Relaxed structures: GeSi5

In GeSi5, a fraction x of the Ge atoms was replaced by C. Every composition used one cell of 12 atoms with 2 of these sites, and the atoms and the lattice relaxed.

GeSi5 (C2/m), relaxed in PBE:
{"group": "C2/m", "cell": {"a": 6.751, "b": 11.693, "c": 6.75, "beta": 109.48}, "sites": [["Ge", "4i", 0.0642, 0, 0.6936], ["Si", "4i", 0.0569, 0.5, 0.1856], ["Si", "8j", 0.0625, 0.3339, 0.6871], ["Si", "8j", 0.0645, 0.1704, 0.186]]}

GeCSi10 (Cm), relaxed in PBE:
{"group": "Cm", "cell": {"a": 6.484, "b": 11.258, "c": 6.51, "beta": 109.13}, "sites": [["C", "2a", 0.0651, 0, 0.6998], ["Ge", "2a", 0.4519, 0.5, 0.3569], ["Si", "2a", 0.0583, 0.5, 0.1832], ["Si", "2a", 0.39, 0, 0.7963], ["Si", "4b", 0.0617, 0.3313, 0.6876], ["Si", "4b", 0.0644, 0.1623, 0.1841], ["Si", "4b", 0.4386, 0.1689, 0.3083], ["Si", "4b", 0.4527, 0.3574, 0.8019]]}

CSi5 (C2/m), relaxed in PBE:
{"group": "C2/m", "cell": {"a": 6.204, "b": 10.934, "c": 6.149, "beta": 108.28}, "sites": [["C", "4i", 0.0422, 0, 0.6412], ["Si", "4i", 0.1147, 0.5, 0.2086], ["Si", "8j", 0.0531, 0.1349, 0.2017], ["Si", "8j", 0.0581, 0.3273, 0.6965]]}
